Relaxed structures: Cd2Zn2SeTe3

One point defect at a time was put into Cd2Zn2SeTe3: Cd-on-Zn antisite (next to 1 Se and 3 Te); Cd vacancy (next to 2 Se and 2 Te); O interstitial. The perfect cell has 32 atoms. Its lattice was held, and the atoms relaxed.

Cd2Zn2SeTe3 (Pm), relaxed in r2SCAN:
{"group": "Pm", "cell": {"a": 6.229, "b": 4.398, "c": 8.81, "beta": 90.16}, "sites": [["Cd", "1a", 0.0253, 0, 0.0113], ["Cd", "1b", 0.4903, 0.5, 0.7527], ["Se", "1b", 0.2693, 0.5, 0.0128], ["Te", "1a", 0.7308, 0, 0.2546], ["Te", "1a", 0.7706, 0, 0.7457], ["Te", "1b", 0.2323, 0.5, 0.4862], ["Zn", "1a", 0.9911, 0, 0.4915], ["Zn", "1b", 0.4903, 0.5, 0.2452]]}

Cd2Zn2SeTe3 (Pm), relaxed in PBEsol:
{"group": "Pm", "cell": {"a": 6.172, "b": 4.361, "c": 8.733, "beta": 90.14}, "sites": [["Cd", "1a", 0.0248, 0, 0.0109], ["Cd", "1b", 0.4903, 0.5, 0.7529], ["Se", "1b", 0.2686, 0.5, 0.0124], ["Te", "1a", 0.7312, 0, 0.2545], ["Te", "1a", 0.77, 0, 0.7459], ["Te", "1b", 0.2329, 0.5, 0.4866], ["Zn", "1a", 0.9917, 0, 0.4916], ["Zn", "1b", 0.4907, 0.5, 0.2452]]}

Cd2Zn2SeTe3 (Pm), relaxed in r2SCAN+D4:
{"group": "Pm", "cell": {"a": 6.203, "b": 4.379, "c": 8.774, "beta": 90.16}, "sites": [["Cd", "1a", 0.0253, 0, 0.0114], ["Cd", "1b", 0.4899, 0.5, 0.7525], ["Se", "1b", 0.2695, 0.5, 0.0128], ["Te", "1a", 0.7307, 0, 0.2547], ["Te", "1a", 0.7707, 0, 0.7458], ["Te", "1b", 0.2323, 0.5, 0.486], ["Zn", "1a", 0.9912, 0, 0.4915], ["Zn", "1b", 0.4905, 0.5, 0.2452]]}

A neutral Cd-on-Zn antisite (next to 1 Se and 3 Te) in Cd2Zn2SeTe3 (Pm), 32-atom cell, relaxed in r2SCAN:
32
Lattice="6.2163 0 8.8012 -6.2287 8.7958 0.0087 -6.2287 -8.7958 0.0087" pbc="T T T"
Cd -6.1 -4.377 0.091
Se -10.77 -2.188 0.132
Se -4.541 -2.21 0.123
Cd -12.329 -0.021 0.1
Cd -6.042 -0.011 0.079
Se -4.55 2.199 0.127
Cd -6.042 4.409 0.079
Cd -3.158 -6.597 2.173
Te -1.595 -4.273 2.241
Zn -3.177 -2.157 2.169
Te -7.824 -0.125 2.25
Zn -3.181 2.199 2.166
Zn -3.177 6.555 2.169
Te -1.677 0.021 2.251
Te -1.677 4.377 2.251
Zn -0.031 -4.37 4.344
Te -4.771 -2.219 4.301
Te 1.458 -2.179 4.293
Te -4.805 2.199 4.264
Zn -6.26 -0.028 4.353
Zn -0.09 -0.016 4.355
Te 1.362 2.199 4.397
Zn -0.09 4.414 4.355
Te -1.447 -4.391 6.556
Cd -3.188 -2.204 6.646
Cd 3.041 -2.194 6.637
Te -7.675 -0.007 6.564
Te -1.46 -0.005 6.587
Cd -3.195 2.199 6.584
Te -1.46 4.403 6.587
Cd 3.058 2.199 6.656
Se -4.655 2.199 8.8

A neutral Cd-on-Zn antisite (next to 1 Se and 3 Te) in Cd2Zn2SeTe3 (Pm), 32-atom cell, relaxed in PBEsol:
32
Lattice="6.1615 0 8.7254 -6.1719 8.7221 0.0073 -6.1719 -8.7221 0.0073" pbc="T T T"
Cd -6.046 -4.341 0.086
Se -10.677 -2.17 0.124
Se -4.505 -2.191 0.117
Cd -12.218 -0.02 0.093
Cd -5.99 -0.01 0.075
Se -4.513 2.181 0.122
Cd -5.99 4.371 0.075
Zn -3.147 -2.14 2.149
Zn -3.148 2.181 2.146
Zn -3.147 6.501 2.149
Cd -3.129 -6.542 2.153
Te -1.58 -4.24 2.221
Te -7.751 -0.121 2.228
Te -1.658 0.02 2.229
Te -1.658 4.341 2.229
Te -4.756 2.181 4.229
Zn -0.028 -4.336 4.308
Te -4.723 -2.199 4.266
Te 1.448 -2.162 4.258
Zn -6.199 -0.025 4.316
Zn -0.085 -0.018 4.317
Zn -0.085 4.379 4.317
Te 1.353 2.181 4.36
Te -1.436 -4.355 6.5
Te -7.608 -0.006 6.508
Te -1.448 -0.004 6.53
Cd -3.163 2.181 6.527
Te -1.448 4.366 6.53
Cd -3.156 -2.185 6.587
Cd 3.016 -2.176 6.58
Cd 3.03 2.181 6.598
Se -4.612 2.181 8.722

A neutral Cd-on-Zn antisite (next to 1 Se and 3 Te) in Cd2Zn2SeTe3 (Pm), 32-atom cell, relaxed in r2SCAN+D4:
32
Lattice="6.1906 0 8.7653 -6.2026 8.7573 0.0085 -6.2026 -8.7573 0.0085" pbc="T T T"
Cd -6.074 -4.357 0.092
Se -10.724 -2.179 0.132
Se -4.522 -2.2 0.123
Cd -12.277 -0.022 0.101
Cd -6.016 -0.01 0.078
Se -4.529 2.189 0.125
Cd -6.016 4.388 0.078
Cd -3.144 -6.568 2.164
Te -1.588 -4.253 2.231
Zn -3.163 -2.147 2.161
Te -7.791 -0.125 2.24
Te -1.67 0.022 2.242
Zn -3.167 2.189 2.158
Te -1.67 4.357 2.242
Zn -3.163 6.526 2.161
Te -4.786 2.189 4.245
Zn -0.031 -4.351 4.326
Te -4.751 -2.209 4.282
Te 1.452 -2.169 4.274
Zn -6.233 -0.028 4.335
Zn -0.089 -0.017 4.337
Zn -0.089 4.396 4.337
Te 1.356 2.189 4.379
Te -1.439 -4.371 6.53
Te -7.642 -0.008 6.538
Cd -3.178 -2.194 6.618
Cd 3.025 -2.184 6.609
Te -1.454 -0.006 6.561
Cd -3.183 2.189 6.554
Cd 3.046 2.189 6.627
Te -1.454 4.384 6.561
Se -4.636 2.189 8.762

A neutral Cd vacancy (next to 2 Se and 2 Te) in Cd2Zn2SeTe3 (Pm), 32-atom cell, relaxed in r2SCAN:
31
Lattice="6.2163 0 8.8012 -6.2287 8.7958 0.0087 -6.2287 -8.7958 0.0087" pbc="T T T"
Cd -5.991 -4.475 0.094
Se -4.559 -2.199 0.105
Se -10.889 -2.066 0.145
Cd -6.095 0 0.094
Se -10.889 2.066 0.145
Se -4.559 2.199 0.105
Cd -5.991 4.475 0.094
Zn -3.217 -6.58 2.069
Zn -3.158 -2.146 2.146
Te -1.63 0 2.1
Zn -3.158 2.146 2.146
Zn -3.217 6.58 2.069
Te -1.676 -4.387 2.223
Te -1.676 4.387 2.223
Te -7.917 0 2.284
Zn -0.085 0 4.229
Zn -0.067 -4.394 4.323
Te -4.779 -2.187 4.311
Te 1.464 -2.19 4.278
Te -4.779 2.187 4.311
Te 1.464 2.19 4.278
Zn -0.067 4.394 4.323
Zn -6.347 0 4.438
Te -1.456 0 6.52
Te -1.444 -4.397 6.574
Cd 3.104 -2.1 6.626
Cd 3.104 2.1 6.626
Te -1.444 4.397 6.574
Cd -3.249 -2.206 6.752
Te -7.511 0 6.806
Cd -3.249 2.206 6.752

A neutral Cd vacancy (next to 2 Se and 2 Te) in Cd2Zn2SeTe3 (Pm), 32-atom cell, relaxed in PBEsol:
31
Lattice="6.1615 0 8.7254 -6.1719 8.7221 0.0073 -6.1719 -8.7221 0.0073" pbc="T T T"
Cd -5.936 -4.44 0.086
Se -4.521 -2.182 0.1
Se -10.826 -2.014 0.137
Cd -6.048 0 0.087
Se -10.826 2.014 0.137
Se -4.521 2.182 0.1
Cd -5.936 4.44 0.086
Zn -3.193 -6.525 2.042
Te -1.569 0 2.017
Zn -3.193 6.525 2.042
Zn -3.119 -2.108 2.129
Zn -3.119 2.108 2.129
Te -1.662 -4.349 2.199
Te -1.662 4.349 2.199
Te -7.846 0 2.268
Te 1.457 -2.167 4.247
Zn -0.094 0 4.181
Te 1.457 2.167 4.247
Zn -6.228 -4.363 4.293
Te -4.729 -2.162 4.277
Te -4.729 2.162 4.277
Zn -6.228 4.363 4.293
Zn -6.298 0 4.416
Te -1.439 -4.361 6.519
Te -1.451 0 6.459
Te -1.439 4.361 6.519
Cd 3.088 -2.064 6.571
Cd 3.088 2.064 6.571
Cd -3.222 -2.19 6.699
Cd -3.222 2.19 6.699
Te -7.406 0 6.801

A neutral Cd vacancy (next to 2 Se and 2 Te) in Cd2Zn2SeTe3 (Pm), 32-atom cell, relaxed in r2SCAN+D4:
31
Lattice="6.1906 0 8.7653 -6.2026 8.7573 0.0085 -6.2026 -8.7573 0.0085" pbc="T T T"
Cd -5.965 -4.461 0.094
Se -4.541 -2.191 0.105
Se -10.859 -2.034 0.146
Cd -6.073 0 0.092
Se -10.859 2.034 0.146
Se -4.541 2.191 0.105
Cd -5.965 4.461 0.094
Zn -3.207 -6.555 2.06
Zn -3.138 -2.128 2.137
Te -1.6 0 2.059
Zn -3.138 2.128 2.137
Zn -3.207 6.555 2.06
Te -1.673 -4.37 2.213
Te -1.673 4.37 2.213
Te -7.884 0 2.279
Zn -0.087 0 4.202
Zn -0.064 -4.375 4.306
Te -4.756 -2.176 4.289
Te 1.46 -2.18 4.264
Te -4.756 2.176 4.289
Te 1.46 2.18 4.264
Zn -0.064 4.375 4.306
Zn -6.321 0 4.428
Te -1.442 -4.375 6.549
Te -1.45 0 6.488
Te -1.442 4.375 6.549
Cd 3.096 -2.084 6.601
Cd 3.096 2.084 6.601
Cd -3.243 -2.193 6.727
Cd -3.243 2.193 6.727
Te -7.46 0 6.799

A neutral O interstitial in Cd2Zn2SeTe3 (Pm), 32-atom cell, relaxed in r2SCAN:
33
Lattice="6.2163 0 8.8012 -6.2287 8.7958 0.0087 -6.2287 -8.7958 0.0087" pbc="T T T"
Se -4.777 -2.018 0.067
Cd -6.229 0.177 0.084
Se -4.455 2.159 0.082
Cd -6.125 -8.731 0.161
Se -4.582 -6.533 0.172
Cd -6.084 -4.32 0.171
Se -10.825 -2.146 0.164
O -2.307 -3.355 1.397
Zn -3.37 -1.971 2.082
Zn -3.245 -6.702 2.226
Zn -3.191 2.255 2.2
Te -7.609 3.983 2.24
Zn -3.233 6.588 2.198
Te -7.944 -0.045 2.307
Te -1.714 0.092 2.291
Te -1.713 4.437 2.289
Te -4.784 -2.194 4.304
Te 1.426 -2.124 4.338
Te -4.839 2.241 4.3
Te 1.39 2.248 4.322
Zn -0.051 -4.293 4.449
Zn -6.278 -0.009 4.36
Zn -0.106 0.053 4.365
Zn -0.123 4.452 4.386
Cd -3.132 -6.6 6.584
Te -1.471 -4.346 6.634
Te -7.642 0.004 6.594
Te -1.548 0.086 6.556
Te -1.485 4.462 6.632
Cd -3.221 -2.151 6.682
Cd 2.998 -2.13 6.745
Cd -3.261 2.289 6.664
Cd 0.305 4.353 8.797

A neutral O interstitial in Cd2Zn2SeTe3 (Pm), 32-atom cell, relaxed in PBEsol:
33
Lattice="6.1615 0 8.7254 -6.1719 8.7221 0.0073 -6.1719 -8.7221 0.0073" pbc="T T T"
Se -4.74 -1.996 0.063
Cd -6.18 0.182 0.075
Se -4.406 2.131 0.073
Cd -6.069 -8.648 0.159
Se -4.538 -6.477 0.168
Cd -6.024 -4.284 0.169
Se -10.734 -2.125 0.159
O -2.34 -3.37 1.341
Zn -3.339 -1.963 2.069
Zn -3.206 -6.655 2.211
Zn -3.159 2.232 2.183
Te -7.526 3.939 2.213
Zn -3.198 6.525 2.174
Te -7.864 -0.055 2.284
Te -1.696 0.081 2.274
Te -1.69 4.394 2.27
Te -4.735 -2.172 4.276
Te 1.429 -2.098 4.308
Zn -6.214 -0.005 4.322
Zn -0.096 0.055 4.331
Te -4.805 2.236 4.255
Te 1.38 2.236 4.287
Zn -0.057 -4.235 4.414
Zn -0.122 4.421 4.36
Cd -3.096 -6.543 6.517
Te -7.569 0.006 6.538
Te -1.542 0.093 6.496
Te -1.46 -4.305 6.586
Cd -3.19 -2.129 6.63
Cd -3.239 2.278 6.596
Te -1.474 4.427 6.587
Cd 2.975 -2.108 6.69
Cd 0.319 4.307 8.719

A neutral O interstitial in Cd2Zn2SeTe3 (Pm), 32-atom cell, relaxed in r2SCAN+D4:
33
Lattice="6.1906 0 8.7653 -6.2026 8.7573 0.0085 -6.2026 -8.7573 0.0085" pbc="T T T"
Se -4.767 -2.007 0.067
Cd -6.211 0.187 0.088
Se -4.43 2.146 0.079
Cd -6.102 -8.691 0.166
Se -4.562 -6.504 0.173
Cd -6.061 -4.304 0.172
Se -10.783 -2.135 0.166
O -2.265 -3.325 1.365
Zn -3.351 -1.965 2.062
Zn -3.234 -6.664 2.222
Zn -3.18 2.247 2.194
Te -7.574 3.966 2.229
Zn -3.22 6.561 2.19
Te -7.914 -0.042 2.302
Te -1.71 0.093 2.286
Te -1.708 4.419 2.281
Te -4.754 -2.194 4.278
Te 1.423 -2.115 4.324
Zn -6.244 -0.017 4.339
Te -4.824 2.232 4.282
Te 1.38 2.237 4.305
Zn -0.055 -4.27 4.433
Zn -0.106 0.049 4.351
Zn -0.124 4.432 4.37
Cd -3.116 -6.579 6.55
Te -1.546 0.085 6.531
Te -1.467 -4.33 6.61
Te -7.603 -0.002 6.567
Cd -3.254 2.279 6.633
Te -1.48 4.441 6.607
Cd -3.212 -2.144 6.656
Cd 2.983 -2.122 6.724
Cd 0.309 4.332 8.757
